Pd8AgZn2 (C2/m)

The starting structure is a calculated one from the Alexandria database (agm003515677).

Method
Structure relaxed by r2SCAN in our DFT code. Also run on that structure: the hybrid HSE06 (our DFT code). Relaxed separately: PBEsol (our DFT code) and the machine-learned potential PET-OMAD-S.

Computing times, on virtual CPUs of a shared AMD EPYC server
Method | k-points | One run
r2SCAN (our DFT code) | 9×9×6 | 79 s on 2 CPUs
r2SCAN (VASP) | 9×9×6 | not given
PBEsol (our DFT code) | 9×9×6 | 2.3 min on 1 CPU
r2SCAN+SOC (our DFT code) | 9×9×6 | 2.9 min on 8 CPUs
HSE06 (our DFT code) | 9×9×6 | 74 s on 16 CPUs
PET-OMAD-S | n/a | under 1 s on 1 CPU
One run is the wall time to compute the 11-atom cell from scratch, at fixed geometry with those k-points, plus any analysis of its bands, orbitals and charges, which differs between methods.

HSE06 tends to make a metal's bands too wide and its moments too large, so a GGA is often nearer to measurement. The density of states is a broadened average over interpolated bands, and can be 20% or more from the value at the Fermi level itself.

Structure
The crystal is monoclinic (C2/m). Its primitive cell in extended XYZ format, in Å:
11
Lattice="6.8883 -1.9805 -0.0432 6.8883 1.9805 -0.0432 -1.9635 0 5.9851" pbc="T T T"
Zn 3.098 0 2.085
Zn 8.715 0 3.814
Pd 0.458 0 2.782
Pd 11.355 0 3.117
Pd 0.707 0 5.48
Pd 11.106 0 0.419
Pd 3.316 0 4.718
Pd 8.497 0 1.18
Pd 5.706 0 1.596
Pd 6.108 0 4.302
Ag 0 0 0

Stability
At 0 K, PBEsol finds no imaginary vibration at the zone centre.

Properties
Property | Method and value
Formation energy (eV/atom) | r2SCAN gives −0.271, PBEsol gives −0.245, PET-OMAD-S gives −0.245
Volume per atom (Å³) | r2SCAN gives 14.81, PBEsol gives 14.47, PET-OMAD-S gives 14.45
Bulk modulus (GPa) | PBEsol gives 180, PET-OMAD-S gives 171
Density of states within 0.4 eV of E_F (states/eV per atom) | r2SCAN gives 0.73, HSE06 gives 0.44, PBEsol gives 0.82
Shear modulus (GPa) | PBEsol gives 55, PET-OMAD-S gives 54
Debye temperature from elasticity (K) | PBEsol gives 303, PET-OMAD-S gives 299
Highest phonon at Γ (cm⁻¹) | PBEsol gives 220, PET-OMAD-S gives 217

It has no band gap in r2SCAN, and the states at the Fermi level are mainly Pd d. It has none in HSE06 either.